Monoclinic Mg2La2Ag3AuAl2 from first principles

Mg2La2Ag3AuAl2 was built from MgLaAu2Al (I-4m2) by replacing 75% of the Au by Ag in an ordered pattern.

Method
The geometry is from PBEsol (our DFT code, 420 eV cutoff) under symmetry constraints. Values from the machine-learned potential PET-OMat-S, r2SCAN (our DFT code) and BEEF-vdW (VASP) follow a separate relaxation.

Computing times, on virtual CPUs of a shared AMD EPYC server
Method | k-points | One run
PBEsol (our DFT code) | 6×5×6 | 79 s on 1 CPU
BEEF-vdW (VASP) | 6×5×6 | not given
r2SCAN (our DFT code) | 6×5×6 | 82 s on 1 CPU
PET-OMat-S | n/a | under 1 s on 1 CPU
One run is the wall time to compute the 10-atom cell from scratch, at fixed geometry with those k-points, plus any analysis of its bands, orbitals and charges, which differs between methods.

BEEF-vdW is a GGA with nonlocal correlation for dispersion forces, fitted with surface chemistry in mind. The density of states is a broadened average over interpolated bands, and can be 20% or more from the value at the Fermi level itself.

Structure
Monoclinic, C2 (No. 5), with a = 6.038 Å, b = 11.956 Å, c = 6.057 Å, β = 90.5°
Mg 4c (0.250, 0.2491, 0.250)
Al 4c (0.247, 0.7493, 0.247)
La 2a (0, 0.0018, 0), 2b (0, 0.5014, 1/2)
Ag 2a (0, 0.3852, 0), 2b (0, 0.8862, 1/2), 2b (0, 0.1142, 1/2)
Au 2a (0, 0.6143, 0)

Properties
Method | Formation energy (eV/atom) | Volume per atom (Å³) | Bulk modulus (GPa) | Density of states within 0.4 eV of E_F (states/eV per atom)
PBEsol | −0.376 | 21.86 | n/a | 0.71
PET-OMat-S | −0.395 | 22.76 | 65 | n/a
r2SCAN | −0.398 | 22.47 | n/a | 0.67
BEEF-vdW | −0.342 | 23.23 | n/a | 0.74

It has no band gap in PBEsol, and the states at the Fermi level are mainly La d and Al p.

Stability
At 0 K, PBEsol finds almost no stiffness against one strain.